Relaxed structures: La2AlGaO6

Hydrostatic pressure was applied to La2AlGaO6. The atoms and the lattice relaxed at each pressure.

La2AlGaO6 (R-3), at 5 GPa, relaxed in PBE (VASP):
{"group": "R-3", "cell": {"a": 5.455, "c": 13.203}, "sites": [["Al", "3a", 0, 0, 0], ["Ga", "3b", 0, 0, 0.5], ["La", "6c", 0, 0, 0.2498], ["O", "18f", 0.0074, 0.4497, 0.7486]]}

La2AlGaO6 (R-3), at 10 GPa, relaxed in PBE (VASP):
{"group": "R-3", "cell": {"a": 5.411, "c": 13.095}, "sites": [["Al", "3a", 0, 0, 0], ["Ga", "3b", 0, 0, 0.5], ["La", "6c", 0, 0, 0.2499], ["O", "18f", 0.0074, 0.4522, 0.7486]]}

La2AlGaO6 (R-3), at 15 GPa, relaxed in PBE (VASP):
{"group": "R-3", "cell": {"a": 5.371, "c": 12.999}, "sites": [["Al", "3a", 0, 0, 0], ["Ga", "3b", 0, 0, 0.5], ["La", "6c", 0, 0, 0.2499], ["O", "18f", 0.0073, 0.4545, 0.7485]]}

La2AlGaO6 (R-3), at 20 GPa, relaxed in PBE (VASP):
{"group": "R-3", "cell": {"a": 5.334, "c": 12.914}, "sites": [["Al", "3a", 0, 0, 0], ["Ga", "3b", 0, 0, 0.5], ["La", "6c", 0, 0, 0.2499], ["O", "18f", 0.0073, 0.4566, 0.7485]]}
